Relaxed structures: LiPdGa2

Films of LiPdGa2 with (110) faces were cut to different thicknesses. Each has the bulk's composition, and bare surfaces. The in-plane lattice was held at the bulk's, and all atoms relaxed.

The (110) surface of LiPdGa2 (Fm-3m), 4.4 Å film, relaxed in PBE (GPAW):
8
Lattice="4.374 0 0 0 6.1858 0 0 0 15.1876" pbc="T T F"
Li 2.187 0 5.912
Pd 2.187 3.093 6.543
Ga 0 1.646 6.6
Ga 0 4.54 6.6
Pd 0 0 8.645
Ga 2.187 1.447 8.587
Ga 2.187 4.739 8.587
Li 0 3.093 9.276

The (110) surface of LiPdGa2 (Fm-3m), 6.6 Å film, relaxed in PBE (GPAW):
12
Lattice="4.374 0 0 0 6.1858 0 0 0 17.3751" pbc="T T F"
Li 2.187 0 6.089
Ga 0 1.614 6.431
Ga 0 4.571 6.431
Pd 2.187 3.093 6.664
Pd 0 0 8.688
Ga 2.187 1.454 8.688
Li 0 3.093 8.688
Ga 2.187 4.732 8.688
Pd 2.187 3.093 10.711
Ga 0 1.614 10.944
Ga 0 4.571 10.944
Li 2.187 0 11.287

The (110) surface of LiPdGa2 (Fm-3m), 8.8 Å film, relaxed in PBE (GPAW):
16
Lattice="4.374 0 0 0 6.1858 0 0 0 19.5627" pbc="T T F"
Li 2.187 0 5.651
Ga 0 1.476 6.455
Ga 0 4.71 6.455
Pd 2.187 3.093 6.624
Ga 2.187 1.387 8.476
Ga 2.187 4.799 8.476
Li 0 3.093 8.717
Pd 0 0 9.004
Pd 2.187 3.093 10.559
Li 2.187 0 10.845
Ga 0 1.706 11.087
Ga 0 4.48 11.087
Pd 0 0 12.938
Ga 2.187 1.617 13.108
Ga 2.187 4.568 13.108
Li 0 3.093 13.912
